Relaxed structures: Ta2Nb2Cr6CoNi

In Ta2Nb2Cr6CoNi, every Ta atom was replaced by Ti, V, Zr or Mo. Each began in the structure of Ta2Nb2Cr6CoNi, and the atoms and the lattice relaxed within its symmetry.

Ta2Nb2Cr6CoNi (P2/m), relaxed in r2SCAN+rVV10:
{"group": "P2/m", "cell": {"a": 4.941, "b": 4.718, "c": 6.841, "beta": 93.48}, "sites": [["Co", "1h", 0.5, 0.5, 0.5], ["Cr", "1d", 0.5, 0, 0], ["Cr", "1f", 0, 0.5, 0.5], ["Cr", "4o", 0.2501, 0.2487, 0.7473], ["Nb", "2n", 0.2549, 0.5, 0.1219], ["Ni", "1a", 0, 0, 0], ["Ta", "2m", 0.2463, 0, 0.3763]]}

Ta2Nb2Cr6CoNi (P2/m), relaxed in HSEsol:
{"group": "P2/m", "cell": {"a": 4.944, "b": 4.631, "c": 6.78, "beta": 94.56}, "sites": [["Co", "1h", 0.5, 0.5, 0.5], ["Cr", "1d", 0.5, 0, 0], ["Cr", "1f", 0, 0.5, 0.5], ["Cr", "4o", 0.2458, 0.2503, 0.7456], ["Nb", "2n", 0.2623, 0.5, 0.1182], ["Ni", "1a", 0, 0, 0], ["Ta", "2m", 0.2447, 0, 0.3777]]}

Ta2Nb2Cr6CoNi (P2/m), relaxed in HSE06:
{"group": "P2/m", "cell": {"a": 4.994, "b": 4.66, "c": 6.831, "beta": 94.56}, "sites": [["Co", "1h", 0.5, 0.5, 0.5], ["Cr", "1d", 0.5, 0, 0], ["Cr", "1f", 0, 0.5, 0.5], ["Cr", "4o", 0.2458, 0.2528, 0.7459], ["Nb", "2n", 0.2642, 0.5, 0.1186], ["Ni", "1a", 0, 0, 0], ["Ta", "2m", 0.2435, 0, 0.379]]}

Ti2Nb2Cr6CoNi (P2/m), relaxed in PBEsol:
{"group": "P2/m", "cell": {"a": 4.897, "b": 4.682, "c": 6.775, "beta": 93.22}, "sites": [["Co", "1h", 0.5, 0.5, 0.5], ["Cr", "1d", 0.5, 0, 0], ["Cr", "1f", 0, 0.5, 0.5], ["Cr", "4o", 0.2515, 0.2475, 0.7473], ["Nb", "2n", 0.2496, 0.5, 0.1275], ["Ni", "1a", 0, 0, 0], ["Ti", "2m", 0.2505, 0, 0.3776]]}

Ti2Nb2Cr6CoNi (P2/m), relaxed in r2SCAN+rVV10:
{"group": "P2/m", "cell": {"a": 4.915, "b": 4.695, "c": 6.801, "beta": 93.2}, "sites": [["Co", "1h", 0.5, 0.5, 0.5], ["Cr", "1d", 0.5, 0, 0], ["Cr", "1f", 0, 0.5, 0.5], ["Cr", "4o", 0.2512, 0.2473, 0.7473], ["Nb", "2n", 0.2499, 0.5, 0.1276], ["Ni", "1a", 0, 0, 0], ["Ti", "2m", 0.2505, 0, 0.3777]]}

Ti2Nb2Cr6CoNi (P2/m), relaxed in HSEsol:
{"group": "P2/m", "cell": {"a": 4.893, "b": 4.607, "c": 6.733, "beta": 93.49}, "sites": [["Co", "1h", 0.5, 0.5, 0.5], ["Cr", "1d", 0.5, 0, 0], ["Cr", "1f", 0, 0.5, 0.5], ["Cr", "4o", 0.2507, 0.2464, 0.7466], ["Nb", "2n", 0.2509, 0.5, 0.1279], ["Ni", "1a", 0, 0, 0], ["Ti", "2m", 0.2506, 0, 0.3793]]}

Ti2Nb2Cr6CoNi (P2/m), relaxed in HSE06:
{"group": "P2/m", "cell": {"a": 4.931, "b": 4.642, "c": 6.788, "beta": 93.3}, "sites": [["Co", "1h", 0.5, 0.5, 0.5], ["Cr", "1d", 0.5, 0, 0], ["Cr", "1f", 0, 0.5, 0.5], ["Cr", "4o", 0.2509, 0.2469, 0.7468], ["Nb", "2n", 0.2507, 0.5, 0.1278], ["Ni", "1a", 0, 0, 0], ["Ti", "2m", 0.2506, 0, 0.3796]]}

Nb2V2Cr6CoNi (P2/m), relaxed in PBEsol:
{"group": "P2/m", "cell": {"a": 4.853, "b": 4.631, "c": 6.698, "beta": 93.41}, "sites": [["Co", "1h", 0.5, 0.5, 0.5], ["Cr", "1d", 0.5, 0, 0], ["Cr", "1f", 0, 0.5, 0.5], ["Cr", "4o", 0.2456, 0.2429, 0.7409], ["Nb", "2n", 0.2549, 0.5, 0.1295], ["Ni", "1a", 0, 0, 0], ["V", "2m", 0.2497, 0, 0.382]]}

Nb2V2Cr6CoNi (P2/m), relaxed in r2SCAN+rVV10:
{"group": "P2/m", "cell": {"a": 4.873, "b": 4.64, "c": 6.719, "beta": 93.47}, "sites": [["Co", "1h", 0.5, 0.5, 0.5], ["Cr", "1d", 0.5, 0, 0], ["Cr", "1f", 0, 0.5, 0.5], ["Cr", "4o", 0.2449, 0.2426, 0.7404], ["Nb", "2n", 0.256, 0.5, 0.1291], ["Ni", "1a", 0, 0, 0], ["V", "2m", 0.2494, 0, 0.3823]]}

Nb2V2Cr6CoNi (P2/m), relaxed in HSEsol:
{"group": "P2/m", "cell": {"a": 4.876, "b": 4.543, "c": 6.638, "beta": 94.21}, "sites": [["Co", "1h", 0.5, 0.5, 0.5], ["Cr", "1d", 0.5, 0, 0], ["Cr", "1f", 0, 0.5, 0.5], ["Cr", "4o", 0.2407, 0.2403, 0.7376], ["Nb", "2n", 0.263, 0.5, 0.1276], ["Ni", "1a", 0, 0, 0], ["V", "2m", 0.2464, 0, 0.3855]]}

Nb2V2Cr6CoNi (P2/m), relaxed in HSE06:
{"group": "P2/m", "cell": {"a": 4.927, "b": 4.571, "c": 6.687, "beta": 94.18}, "sites": [["Co", "1h", 0.5, 0.5, 0.5], ["Cr", "1d", 0.5, 0, 0], ["Cr", "1f", 0, 0.5, 0.5], ["Cr", "4o", 0.2407, 0.2406, 0.7375], ["Nb", "2n", 0.2642, 0.5, 0.127], ["Ni", "1a", 0, 0, 0], ["V", "2m", 0.245, 0, 0.386]]}

Zr2Nb2Cr6CoNi (P2/m), relaxed in PBEsol:
{"group": "P2/m", "cell": {"a": 4.996, "b": 4.778, "c": 6.906, "beta": 93.79}, "sites": [["Co", "1h", 0.5, 0.5, 0.5], ["Cr", "1d", 0.5, 0, 0], ["Cr", "1f", 0, 0.5, 0.5], ["Cr", "4o", 0.2558, 0.2562, 0.7559], ["Nb", "2n", 0.2503, 0.5, 0.12], ["Ni", "1a", 0, 0, 0], ["Zr", "2m", 0.248, 0, 0.3727]]}

Zr2Nb2Cr6CoNi (P2/m), relaxed in r2SCAN+rVV10:
{"group": "P2/m", "cell": {"a": 5.016, "b": 4.796, "c": 6.942, "beta": 93.86}, "sites": [["Co", "1h", 0.5, 0.5, 0.5], ["Cr", "1d", 0.5, 0, 0], ["Cr", "1f", 0, 0.5, 0.5], ["Cr", "4o", 0.2555, 0.2572, 0.7562], ["Nb", "2n", 0.2514, 0.5, 0.1201], ["Ni", "1a", 0, 0, 0], ["Zr", "2m", 0.2482, 0, 0.3728]]}

Zr2Nb2Cr6CoNi (P2/m), relaxed in HSEsol:
{"group": "P2/m", "cell": {"a": 4.994, "b": 4.707, "c": 6.907, "beta": 95.75}, "sites": [["Co", "1h", 0.5, 0.5, 0.5], ["Cr", "1d", 0.5, 0, 0], ["Cr", "1f", 0, 0.5, 0.5], ["Cr", "4o", 0.2537, 0.2627, 0.7565], ["Nb", "2n", 0.2607, 0.5, 0.1177], ["Ni", "1a", 0, 0, 0], ["Zr", "2m", 0.2465, 0, 0.3736]]}

Zr2Nb2Cr6CoNi (P2/m), relaxed in HSE06:
{"group": "P2/m", "cell": {"a": 5.027, "b": 4.747, "c": 6.977, "beta": 95.83}, "sites": [["Co", "1h", 0.5, 0.5, 0.5], ["Cr", "1d", 0.5, 0, 0], ["Cr", "1f", 0, 0.5, 0.5], ["Cr", "4o", 0.2536, 0.2634, 0.7566], ["Nb", "2n", 0.2622, 0.5, 0.117], ["Ni", "1a", 0, 0, 0], ["Zr", "2m", 0.246, 0, 0.3733]]}

Nb2Mo2Cr6CoNi (P2/m), relaxed in PBEsol:
{"group": "P2/m", "cell": {"a": 4.885, "b": 4.673, "c": 6.732, "beta": 93.64}, "sites": [["Co", "1h", 0.5, 0.5, 0.5], ["Cr", "1d", 0.5, 0, 0], ["Cr", "1f", 0, 0.5, 0.5], ["Cr", "4o", 0.2464, 0.2461, 0.7435], ["Mo", "2m", 0.2484, 0, 0.3806], ["Nb", "2n", 0.2566, 0.5, 0.1274], ["Ni", "1a", 0, 0, 0]]}

Nb2Mo2Cr6CoNi (P2/m), relaxed in r2SCAN+rVV10:
{"group": "P2/m", "cell": {"a": 4.909, "b": 4.683, "c": 6.75, "beta": 93.79}, "sites": [["Co", "1h", 0.5, 0.5, 0.5], ["Cr", "1d", 0.5, 0, 0], ["Cr", "1f", 0, 0.5, 0.5], ["Cr", "4o", 0.2458, 0.2461, 0.7432], ["Mo", "2m", 0.248, 0, 0.3814], ["Nb", "2n", 0.2579, 0.5, 0.127], ["Ni", "1a", 0, 0, 0]]}

Nb2Mo2Cr6CoNi (P2/m), relaxed in HSEsol:
{"group": "P2/m", "cell": {"a": 4.912, "b": 4.611, "c": 6.649, "beta": 94.76}, "sites": [["Co", "1h", 0.5, 0.5, 0.5], ["Cr", "1d", 0.5, 0, 0], ["Cr", "1f", 0, 0.5, 0.5], ["Cr", "4o", 0.2453, 0.2444, 0.742], ["Mo", "2m", 0.2452, 0, 0.3852], ["Nb", "2n", 0.2621, 0.5, 0.1253], ["Ni", "1a", 0, 0, 0]]}

Nb2Mo2Cr6CoNi (P2/m), relaxed in HSE06:
{"group": "P2/m", "cell": {"a": 4.952, "b": 4.644, "c": 6.696, "beta": 94.75}, "sites": [["Co", "1h", 0.5, 0.5, 0.5], ["Cr", "1d", 0.5, 0, 0], ["Cr", "1f", 0, 0.5, 0.5], ["Cr", "4o", 0.2453, 0.2443, 0.742], ["Mo", "2m", 0.2449, 0, 0.3857], ["Nb", "2n", 0.2629, 0.5, 0.125], ["Ni", "1a", 0, 0, 0]]}

Zr2Nb2Cr6CoNi (P2/m), held on the lattice of Ta2Nb2Cr6CoNi, relaxed in r2SCAN:
{"group": "P2/m", "cell": {"a": 4.954, "b": 4.729, "c": 6.858, "beta": 93.52}, "sites": [["Co", "1h", 0.5, 0.5, 0.5], ["Cr", "1d", 0.5, 0, 0], ["Cr", "1f", 0, 0.5, 0.5], ["Cr", "4o", 0.2552, 0.2563, 0.7559], ["Nb", "2n", 0.2503, 0.5, 0.121], ["Ni", "1a", 0, 0, 0], ["Zr", "2m", 0.2489, 0, 0.3731]]}

Zr2Nb2Cr6CoNi (P2/m), held on the lattice of Ta2Nb2Cr6CoNi, relaxed in PBEsol:
{"group": "P2/m", "cell": {"a": 4.924, "b": 4.706, "c": 6.82, "beta": 93.4}, "sites": [["Co", "1h", 0.5, 0.5, 0.5], ["Cr", "1d", 0.5, 0, 0], ["Cr", "1f", 0, 0.5, 0.5], ["Cr", "4o", 0.2554, 0.2551, 0.7555], ["Nb", "2n", 0.2493, 0.5, 0.121], ["Ni", "1a", 0, 0, 0], ["Zr", "2m", 0.2488, 0, 0.3729]]}

Zr2Nb2Cr6CoNi (P2/m), held on the lattice of Ta2Nb2Cr6CoNi, relaxed in r2SCAN+rVV10:
{"group": "P2/m", "cell": {"a": 4.941, "b": 4.718, "c": 6.841, "beta": 93.49}, "sites": [["Co", "1h", 0.5, 0.5, 0.5], ["Cr", "1d", 0.5, 0, 0], ["Cr", "1f", 0, 0.5, 0.5], ["Cr", "4o", 0.255, 0.2559, 0.7557], ["Nb", "2n", 0.25, 0.5, 0.1212], ["Ni", "1a", 0, 0, 0], ["Zr", "2m", 0.2491, 0, 0.3731]]}

Zr2Nb2Cr6CoNi (P2/m), held on the lattice of Ta2Nb2Cr6CoNi, relaxed in HSEsol:
{"group": "P2/m", "cell": {"a": 4.946, "b": 4.628, "c": 6.784, "beta": 94.52}, "sites": [["Co", "1h", 0.5, 0.5, 0.5], ["Cr", "1d", 0.5, 0, 0], ["Cr", "1f", 0, 0.5, 0.5], ["Cr", "4o", 0.253, 0.2609, 0.7559], ["Nb", "2n", 0.257, 0.5, 0.1195], ["Ni", "1a", 0, 0, 0], ["Zr", "2m", 0.2491, 0, 0.3743]]}

Zr2Nb2Cr6CoNi (P2/m), held on the lattice of Ta2Nb2Cr6CoNi, relaxed in HSE06:
{"group": "P2/m", "cell": {"a": 4.988, "b": 4.66, "c": 6.837, "beta": 94.56}, "sites": [["Co", "1h", 0.5, 0.5, 0.5], ["Cr", "1d", 0.5, 0, 0], ["Cr", "1f", 0, 0.5, 0.5], ["Cr", "4o", 0.2527, 0.2615, 0.7558], ["Nb", "2n", 0.2581, 0.5, 0.1189], ["Ni", "1a", 0, 0, 0], ["Zr", "2m", 0.2487, 0, 0.3744]]}
